Relaxed structures: B2NAs

In B2NAs, every As atom was replaced by P or Sb. Each began in the structure of B2NAs, and the atoms and the lattice relaxed within its symmetry.

B2NAs (P-6m2), unstable to distortion according to a learned potential, relaxed in LDA (GPAW):
{"group": "P-6m2", "cell": {"a": 3.018, "c": 6.463}, "sites": [["As", "1d", "1/3", "2/3", 0.5], ["B", "1a", 0, 0, 0], ["B", "1b", 0, 0, 0.5], ["N", "1e", "2/3", "1/3", 0]]}

B2NP (P-6m2), unstable to distortion according to a learned potential, relaxed in LDA (GPAW):
{"group": "P-6m2", "cell": {"a": 2.893, "c": 6.485}, "sites": [["B", "1a", 0, 0, 0], ["B", "1b", 0, 0, 0.5], ["N", "1e", "2/3", "1/3", 0], ["P", "1d", "1/3", "2/3", 0.5]]}

B2NSb (P-6m2), unstable to distortion according to a learned potential, relaxed in LDA (GPAW):
{"group": "P-6m2", "cell": {"a": 3.288, "c": 6.104}, "sites": [["B", "1a", 0, 0, 0], ["B", "1b", 0, 0, 0.5], ["N", "1e", "2/3", "1/3", 0], ["Sb", "1d", "1/3", "2/3", 0.5]]}

B2NP (P-6m2), held on the lattice of B2NAs, relaxed in rev-vdW-DF2 (Quantum ESPRESSO) (doubtful):
{"group": "P-6m2", "cell": {"a": 3.044, "c": 6.713}, "sites": [["B", "1a", 0, 0, 0], ["B", "1b", 0, 0, 0.5], ["N", "1e", "2/3", "1/3", 0], ["P", "1d", "1/3", "2/3", 0.5]]}

B2NP (P-6m2), held on the lattice of B2NAs, relaxed in LDA (GPAW):
{"group": "P-6m2", "cell": {"a": 3.018, "c": 6.463}, "sites": [["B", "1a", 0, 0, 0], ["B", "1b", 0, 0, 0.5], ["N", "1e", "2/3", "1/3", 0], ["P", "1d", "1/3", "2/3", 0.5]]}
